Trigonal LiYbAg2SbP from first principles

LiYbAg2SbP was built from LiYbCu2P2 (P-3m1) by replacing Cu by Ag, then making a 1 + 1 superlattice of P and Sb (0001) planes.

Method
We optimised the atoms and lattice with plane-wave r2SCAN in our DFT code, keeping the symmetry. For comparison we relaxed it with the hybrid HSE06 (our DFT code), PBEsol (our DFT code) and the machine-learned potential PET-OMat-S.

Computing times, on virtual CPUs of a shared Intel Xeon server
Method | k-points | One run
r2SCAN (our DFT code) | 11×11×6 | 3.2 min on 2 CPUs
r2SCAN (VASP) | 11×11×6 | not given
PBEsol (our DFT code) | 11×11×6 | 2.5 min on 1 CPU
MS0 (VASP) | 11×11×6 | not given
LAK (VASP) | 11×11×6 | not given
HSE06 (our DFT code) | 10×10×6 | 4 min on 16 CPUs
PET-OMat-S | n/a | under 1 s on 1 CPU
One run is the wall time to compute the 6-atom cell from scratch, at fixed geometry with those k-points, plus any analysis of its bands, orbitals and charges, which differs between methods.

The formation energy's elemental references include orthorhombic P. HSE06 tends to make a metal's bands too wide and its moments too large, so a GGA is often nearer to measurement. The density of states is a broadened average over interpolated bands, and can be 20% or more from the value at the Fermi level itself. A review of the runs doubts the density of states from r2SCAN (our DFT code) and PBEsol (our DFT code), as the average over energy may be far from the value at the Fermi level itself, and can even change the other way.

Structure
The crystal is trigonal (P3m1). Its primitive cell in POSCAR format:
LiYbAg2SbP
1.0
4.385 0 0
-2.1925 3.7975 0
0 0 7.1473
Li Sb P Ag Yb
1 1 1 2 1
Direct
0 0 0.992
0.3333 0.6667 0.7318
0.6667 0.3333 0.2625
0.3333 0.6667 0.1595
0.6667 0.3333 0.8873
0 0 0.4668

Stability
At 0 K, PET-OMat-S finds no imaginary vibration in a supercell of 48 atoms.

Properties
Property | r2SCAN | HSE06 | PBEsol | PET-OMat-S
Formation energy (eV/atom) | −0.588 | −0.528 | −0.542 | −0.541
Volume per atom (Å³) | 19.84 | 20.39 | 19.03 | 19.59
Bulk modulus (GPa) | n/a | n/a | n/a | 71
Density of states within 0.4 eV of E_F (states/eV per atom) | 2.04 | 0.38 | 1.98 | n/a

It has no band gap in r2SCAN. It has none in HSE06 either. In VASP, r2SCAN gives a density of states within 0.4 eV of E_F of 0.10 states/eV per atom.